Relaxed structures: Ga3AlB2N6

In Ga3AlB2N6, every Ga atom was replaced by Sc or In. Each began in the structure of Ga3AlB2N6, and the atoms and the lattice relaxed within its symmetry.

Ga3AlB2N6 (Cm), unstable to distortion according to a learned potential, relaxed in LAK (VASP):
{"group": "Cm", "cell": {"a": 11.193, "b": 3.014, "c": 7.037, "beta": 104.91}, "sites": [["Al", "2a", 0.3792, 0, 0.2798], ["B", "2a", 0.2952, 0.5, 0.5697], ["B", "2a", 0.449, 0, 0.8836], ["Ga", "2a", 0.0544, 0, 0.6184], ["Ga", "2a", 0.1058, 0, 0.2186], ["Ga", "2a", 0.2271, 0.5, 0.9315], ["N", "2a", 0.0555, 0.5, 0.7826], ["N", "2a", 0.2028, 0, 0.5104], ["N", "2a", 0.2358, 0, 0.0943], ["N", "2a", 0.3603, 0.5, 0.8003], ["N", "2a", 0.3903, 0.5, 0.4382], ["N", "2a", 0.4944, 0, 0.1226]]}

Sc3AlB2N6 (Cm), unstable to distortion according to a learned potential, relaxed in r2SCAN (VASP):
{"group": "Cm", "cell": {"a": 12.202, "b": 3.164, "c": 6.835, "beta": 103.49}, "sites": [["Al", "2a", 0.369, 0, 0.2637], ["B", "2a", 0.3074, 0.5, 0.5752], ["B", "2a", 0.4587, 0, 0.901], ["N", "2a", 0.0559, 0.5, 0.8096], ["N", "2a", 0.2065, 0, 0.5532], ["N", "2a", 0.2368, 0, 0.077], ["N", "2a", 0.373, 0.5, 0.4151], ["N", "2a", 0.3831, 0.5, 0.7925], ["N", "2a", 0.4897, 0, 0.1329], ["Sc", "2a", 0.0299, 0, 0.6291], ["Sc", "2a", 0.1091, 0, 0.2173], ["Sc", "2a", 0.2311, 0.5, 0.8836]]}

Sc3AlB2N6 (Cm), unstable to distortion according to a learned potential, relaxed in PBEsol (VASP):
{"group": "Cm", "cell": {"a": 12.041, "b": 3.11, "c": 6.911, "beta": 103.2}, "sites": [["Al", "2a", 0.3698, 0, 0.2659], ["B", "2a", 0.3036, 0.5, 0.5751], ["B", "2a", 0.4555, 0, 0.8943], ["N", "2a", 0.0573, 0.5, 0.8083], ["N", "2a", 0.2105, 0, 0.5551], ["N", "2a", 0.2359, 0, 0.0801], ["N", "2a", 0.3742, 0.5, 0.4185], ["N", "2a", 0.3834, 0.5, 0.7921], ["N", "2a", 0.489, 0, 0.1268], ["Sc", "2a", 0.0317, 0, 0.6277], ["Sc", "2a", 0.1071, 0, 0.2167], ["Sc", "2a", 0.232, 0.5, 0.8895]]}

In3AlB2N6 (Cm), unstable to distortion according to a learned potential, relaxed in r2SCAN (VASP):
{"group": "Cm", "cell": {"a": 12.055, "b": 3.165, "c": 7.236, "beta": 104.25}, "sites": [["Al", "2a", 0.3718, 0, 0.2781], ["B", "2a", 0.3057, 0.5, 0.573], ["B", "2a", 0.4514, 0, 0.8858], ["In", "2a", 0.0534, 0, 0.6139], ["In", "2a", 0.099, 0, 0.2184], ["In", "2a", 0.2342, 0.5, 0.9217], ["N", "2a", 0.052, 0.5, 0.8009], ["N", "2a", 0.2175, 0, 0.526], ["N", "2a", 0.2377, 0, 0.1051], ["N", "2a", 0.3689, 0.5, 0.7881], ["N", "2a", 0.3833, 0.5, 0.428], ["N", "2a", 0.4751, 0, 0.1111]]}

In3AlB2N6 (Cm), unstable to distortion according to a learned potential, relaxed in PBEsol (VASP):
{"group": "Cm", "cell": {"a": 12.021, "b": 3.129, "c": 7.255, "beta": 104.42}, "sites": [["Al", "2a", 0.3726, 0, 0.2789], ["B", "2a", 0.3046, 0.5, 0.573], ["B", "2a", 0.4492, 0, 0.8831], ["In", "2a", 0.0549, 0, 0.6123], ["In", "2a", 0.0987, 0, 0.218], ["In", "2a", 0.2338, 0.5, 0.9217], ["N", "2a", 0.0516, 0.5, 0.8002], ["N", "2a", 0.2201, 0, 0.527], ["N", "2a", 0.2373, 0, 0.1064], ["N", "2a", 0.3693, 0.5, 0.7895], ["N", "2a", 0.3838, 0.5, 0.4305], ["N", "2a", 0.4742, 0, 0.1092]]}

In3AlB2N6 (Cm), unstable to distortion according to a learned potential, relaxed in LAK (VASP):
{"group": "Cm", "cell": {"a": 12.164, "b": 3.22, "c": 7.266, "beta": 104.02}, "sites": [["Al", "2a", 0.3707, 0, 0.2766], ["B", "2a", 0.3066, 0.5, 0.5729], ["B", "2a", 0.4537, 0, 0.8887], ["In", "2a", 0.0509, 0, 0.6154], ["In", "2a", 0.0998, 0, 0.22], ["In", "2a", 0.235, 0.5, 0.9216], ["N", "2a", 0.0523, 0.5, 0.8015], ["N", "2a", 0.2157, 0, 0.5262], ["N", "2a", 0.2382, 0, 0.1037], ["N", "2a", 0.3688, 0.5, 0.7862], ["N", "2a", 0.3821, 0.5, 0.4252], ["N", "2a", 0.4762, 0, 0.112]]}

In3AlB2N6 (Cm), held on the lattice of Ga3AlB2N6, relaxed in r2SCAN (VASP):
{"group": "Cm", "cell": {"a": 11.114, "b": 2.985, "c": 6.999, "beta": 105.07}, "sites": [["Al", "2a", 0.3707, 0, 0.2836], ["B", "2a", 0.3034, 0.5, 0.5662], ["B", "2a", 0.4461, 0, 0.8754], ["In", "2a", 0.063, 0, 0.6172], ["In", "2a", 0.0892, 0, 0.2241], ["In", "2a", 0.2426, 0.5, 0.9337], ["N", "2a", 0.0561, 0.5, 0.8035], ["N", "2a", 0.2239, 0, 0.5197], ["N", "2a", 0.23, 0, 0.1116], ["N", "2a", 0.3716, 0.5, 0.784], ["N", "2a", 0.3895, 0.5, 0.4287], ["N", "2a", 0.4639, 0, 0.1023]]}

In3AlB2N6 (Cm), held on the lattice of Ga3AlB2N6, relaxed in PBEsol (VASP):
{"group": "Cm", "cell": {"a": 11.096, "b": 2.972, "c": 7.005, "beta": 105.22}, "sites": [["Al", "2a", 0.3715, 0, 0.2838], ["B", "2a", 0.3027, 0.5, 0.5664], ["B", "2a", 0.445, 0, 0.8744], ["In", "2a", 0.064, 0, 0.6162], ["In", "2a", 0.0894, 0, 0.2248], ["In", "2a", 0.2422, 0.5, 0.9333], ["N", "2a", 0.0557, 0.5, 0.8026], ["N", "2a", 0.2251, 0, 0.5201], ["N", "2a", 0.2294, 0, 0.1116], ["N", "2a", 0.3718, 0.5, 0.785], ["N", "2a", 0.3895, 0.5, 0.4307], ["N", "2a", 0.4637, 0, 0.1011]]}

In3AlB2N6 (Cm), held on the lattice of Ga3AlB2N6, relaxed in LAK (VASP):
{"group": "Cm", "cell": {"a": 11.191, "b": 3.015, "c": 7.037, "beta": 104.93}, "sites": [["Al", "2a", 0.3697, 0, 0.2831], ["B", "2a", 0.3039, 0.5, 0.5658], ["B", "2a", 0.4469, 0, 0.8758], ["In", "2a", 0.0622, 0, 0.6184], ["In", "2a", 0.0885, 0, 0.2238], ["In", "2a", 0.2437, 0.5, 0.9347], ["N", "2a", 0.0568, 0.5, 0.805], ["N", "2a", 0.2236, 0, 0.5199], ["N", "2a", 0.23, 0, 0.112], ["N", "2a", 0.372, 0.5, 0.7826], ["N", "2a", 0.3893, 0.5, 0.4267], ["N", "2a", 0.4635, 0, 0.1021]]}
